Li4TaBiNb2O12 (C2)

This crystal was modelled from Li2TaNbO6 (C2; itself made from LiNbO3 by substitution) by rearranging the Nb and Ta atoms into a pattern of space group C2/m, then replacing 50% of the Ta by Bi in an ordered pattern.

Structure relaxed by PBEsol in the program VASP. Also run on that structure: the hybrid HSE06 (VASP). Relaxed separately: the machine-learned potential SevenNet-0.

Computing times, on virtual CPUs of a shared server
Method | k-points | One run
PBEsol (VASP) | 5×5×2 | 4.9 min on 2 CPUs
HSE06 (VASP) | 3×3×1 | 6 min on 4 CPUs
SevenNet-0 | n/a | under 1 s on 1 CPU
One run is the wall time to compute the 20-atom cell from scratch, at fixed geometry with those k-points, plus any analysis of its bands, orbitals and charges, which differs between methods.

A machine-learned potential finds that this structure, once disturbed, distorts and gains at least 12 meV per atom. Spin-orbit coupling is left out of the properties listed below, though the crystal holds Bi.

data_Li4TaBiNb2O12
_symmetry_space_group_name_H-M 'C2'
_symmetry_Int_Tables_number 5
_cell_length_a 5.111
_cell_length_b 9.803
_cell_length_c 10.222
_cell_angle_alpha 90
_cell_angle_beta 101.58
_cell_angle_gamma 90
loop_
_atom_site_label
_atom_site_fract_x
_atom_site_fract_y
_atom_site_fract_z
Li1 0.021 0.6632 0.2563
Li2 0.0007 0.3321 0.7634
O1 0.198 0.0253 0.6081
O2 0.1957 0.9844 0.0965
O3 0.2471 0.2161 0.3802
O4 0.2655 0.6978 0.1178
O5 0.2642 0.2728 0.1168
O6 0.2358 0.3064 0.6236
Nb1 0 0.8289 0
Bi1 0 0.86 0.5
Nb2 0 0.1403 0
Ta1 0 0.1747 0.5

Method | Band gap (eV) | Formation energy (eV/atom) | Volume per atom (Å³) | Harmonic-mean electron mass (m_e)
PBEsol | 1.48 | −2.286 | 12.54 | 0.618
HSE06 | 2.81 | n/a | n/a | n/a
SevenNet-0 | n/a | −2.189 | 12.92 | n/a

In PBEsol the gap is nearly direct in this ordered cell; the valence edge is mainly O p; the conduction edge is mainly O p and Bi s. mBJ in the program VASP has no result, as it failed a test of convergence.

At 0 K, SevenNet-0 finds it unstable, with imaginary vibration at the zone centre (down to 38i cm⁻¹).